HfVW (P3m1)

This crystal was modelled from TiVW (P3m1) by replacing Ti by Hf.

Structure relaxed by r2SCAN in our DFT code. Relaxed separately: PBEsol (our DFT code).

Computing times, on virtual CPUs of a shared AMD EPYC server
Method | k-points | One run
r2SCAN (our DFT code) | 10×10×14 | 45 s on 1 CPU
PBEsol (our DFT code) | 10×10×14 | 34 s on 1 CPU
LAK (VASP) | 10×10×14 | not given
TM (VASP) | 10×10×14 | not given
HSE06 (our DFT code) | 8×8×11 | 46 s on 4 CPUs
RPA@r2SCAN (VASP) | n/a | not given
One run is the wall time to compute the 3-atom cell from scratch, at fixed geometry with those k-points, plus any analysis of its bands, orbitals and charges, which differs between methods. The RPA's time for a cell covers about twenty starts of its program, on the primitive cell and several k-meshes, which count as one run.

The plasma energy is the unscreened one, from the bands' slopes on the Fermi surface, which was sampled on a fine grid of its own, and not on the k-mesh. It is not the plasmon's energy, which is shifted by transitions between bands. Among metals that have been measured, Drude fits to optical data mostly come within 10% of such values for simple and noble metals. They are up to about 40% lower for transition metals and their compounds, and lower still for strongly correlated ones. The mean over directions is a root mean square. Spin-orbit coupling can matter with Hf and W: in tests on metals with 5d elements, it lowered the plasma energy by 5% typically and 17% at most. The resistivity is only the part that phonons cause in a perfect, ordered crystal, by the Boltzmann equation with harmonic phonons and no thermal expansion. In tests, half of 74 compounds measured 1.1 to 2 times r2SCAN's value, or 1.2 to 2.1 times PBEsol's, in part from their defects. A quarter measured more, carbides often several times as much, and a few about a third less than was computed. Spin-orbit coupling is left out, and can matter with Hf or W: in tests with Ta, W, Re, Ir and Pt, leaving it out put the resistivity 4 to 36% low. With a mean free path under about 3 nm a real metal's resistivity begins to saturate. That is left out, and may be why PBEsol puts titanium's and vanadium's about 25% high. Vanadium's is 60% high in r2SCAN, which makes its coupling too strong. The mean over directions is the inverse of the mean conductivity, and is near a polycrystal's value.

The crystal is trigonal (P3m1). Its primitive cell in extended XYZ format, in Å:
3
Lattice="4.4685 0 0 -2.2342 3.8698 0 0 0 2.9202" pbc="T T T"
Hf 0 0 0.015
V 0 2.58 1.131
W 2.234 1.29 1.864

Formation energy (eV/atom): r2SCAN gives 0.130, PBEsol gives 0.122
Volume per atom (Å³): r2SCAN gives 16.83, PBEsol gives 16.41
Resistivity from phonons at 300 K (mean over directions), in μΩ cm: r2SCAN gives 40.5, PBEsol gives 35.0
Drude plasma energy (mean over directions), in eV: r2SCAN gives 4.61, PBEsol gives 4.86

It has no band gap in r2SCAN, and the states at the Fermi level are mainly V d and Hf d. It has none in HSE06 either.

At 0 K, r2SCAN finds no imaginary vibration in a supercell of 240 atoms. In r2SCAN it is unstable against its elements. The RPA's numerical error is about 5 meV per atom in a crystal with a clear gap and 15 in one without, or at times three times that, so it doesn't resolve smaller differences. In RPA@r2SCAN (VASP), at the r2SCAN geometry, this crystal's formation energy from the elements is 0.120 eV/atom.